Computed properties of In5Ga2Sb3As4 (R3m)

In5Ga2Sb3As4 was built from In5Ga2P3As4 (R3m; itself made from InAs by substitution) by replacing P by Sb.

r2SCAN: meta-GGA DFT (our DFT code), gave the structure
PBEsol: plane-wave DFT (our DFT code), relaxed for itself
PET-OMAD-S: machine-learned potential, relaxed for itself
r2SCAN50: hybrid DFT (our DFT code), at the r2SCAN geometry

Computing times, on virtual CPUs of a shared AMD EPYC server
Method | k-points | One run
r2SCAN (our DFT code) | 7×7×7 | 3.5 min on 2 CPUs
r2SCAN (VASP) | 7×7×7 | not given
PBEsol (our DFT code) | 7×7×7 | 1.9 min on 2 CPUs
r2SCAN+rVV10 (VASP) | 7×7×7 | not given
r2SCAN50 (our DFT code) | 4×4×4 | 2.1 min on 8 CPUs
HSE06 (our DFT code) | 7×7×7 | 2.1 min on 16 CPUs
PET-OMAD-S | n/a | under 1 s on 1 CPU
One run is the wall time to compute the 14-atom cell from scratch, at fixed geometry with those k-points, plus any analysis of its bands, orbitals and charges, which differs between methods.

Spin-orbit coupling is left out of the properties listed below, though the crystal holds Sb. r2SCAN50 is a global hybrid on r2SCAN. r2SCAN50 typically makes a semiconductor's gap 2.2 eV too wide.

The crystal is trigonal, R3m (No. 160, hexagonal axes), with a = 4.371 Å, c = 75.186 Å. Its sites are Sb 3a (0, 0, 0.0009), 3a (0, 0, 0.4288), 3a (0, 0, 0.8554); Ga 3a (0, 0, 0.3933), 3a (0, 0, 0.1070); As 3a (0, 0, 0.7175), 3a (0, 0, 0.1397), 3a (0, 0, 0.5719), 3a (0, 0, 0.2852); In 3a (0, 0, 0.6824), 3a (0, 0, 0.8178), 3a (0, 0, 0.5368), 3a (0, 0, 0.2499), 3a (0, 0, 0.9633).

At 0 K, PET-OMAD-S finds no imaginary vibration in a supercell of 56 atoms.

Method | Band gap (eV) | Formation energy (eV/atom) | Volume per atom (Å³) | Bulk modulus (GPa)
r2SCAN | 0.00 | −0.289 | 29.62 | n/a
PBEsol | 0.00 | −0.126 | 29.26 | n/a
PET-OMAD-S | n/a | −0.131 | 29.26 | 49
r2SCAN50 | 1.41 | n/a | n/a | n/a

It has no band gap in r2SCAN. It has none in HSE06 either.